Relaxed structures: InNbS4

Biaxial strain was applied to InNbS4 in the (0001) plane. Positive strain is tensile. The atoms and the rest of the lattice relaxed, so that the only stress is the imposed one.

InNbS4 (P-6m2), relaxed in PBE+D3(BJ) (VASP):
{"group": "P-6m2", "cell": {"a": 3.4, "c": 12.075}, "sites": [["In", "1a", 0, 0, 0], ["Nb", "1d", "1/3", "2/3", 0.5], ["S", "2g", 0, 0, 0.3732], ["S", "2h", "1/3", "2/3", 0.1414]]}

InNbS4 (P-6m2), +0.8% biaxial strain in the (0001) plane, relaxed in PBE+D3(BJ) (VASP):
{"group": "P-6m2", "cell": {"a": 3.428, "c": 11.936}, "sites": [["In", "1a", 0, 0, 0], ["Nb", "1d", "1/3", "2/3", 0.5], ["S", "2g", 0, 0, 0.3726], ["S", "2h", "1/3", "2/3", 0.1419]]}

InNbS4 (P-6m2), +1.6% biaxial strain in the (0001) plane, relaxed in PBE+D3(BJ) (VASP):
{"group": "P-6m2", "cell": {"a": 3.455, "c": 11.737}, "sites": [["In", "1a", 0, 0, 0], ["Nb", "1d", "1/3", "2/3", 0.5], ["S", "2g", 0, 0, 0.3716], ["S", "2h", "1/3", "2/3", 0.1425]]}

InNbS4 (P-6m2), +2.4% biaxial strain in the (0001) plane, relaxed in PBE+D3(BJ) (VASP):
{"group": "P-6m2", "cell": {"a": 3.482, "c": 11.466}, "sites": [["In", "1a", 0, 0, 0], ["Nb", "1d", "1/3", "2/3", 0.5], ["S", "2g", 0, 0, 0.3698], ["S", "2h", "1/3", "2/3", 0.1434]]}

InNbS4 (P-6m2), +2.4% biaxial strain in the (0001) plane, other dimensions held, relaxed in PBE+D3(BJ) (VASP):
{"group": "P-6m2", "cell": {"a": 3.482, "c": 12.076}, "sites": [["In", "1a", 0, 0, 0], ["Nb", "1d", "1/3", "2/3", 0.5], ["S", "2g", 0, 0, 0.3752], ["S", "2h", "1/3", "2/3", 0.1386]]}
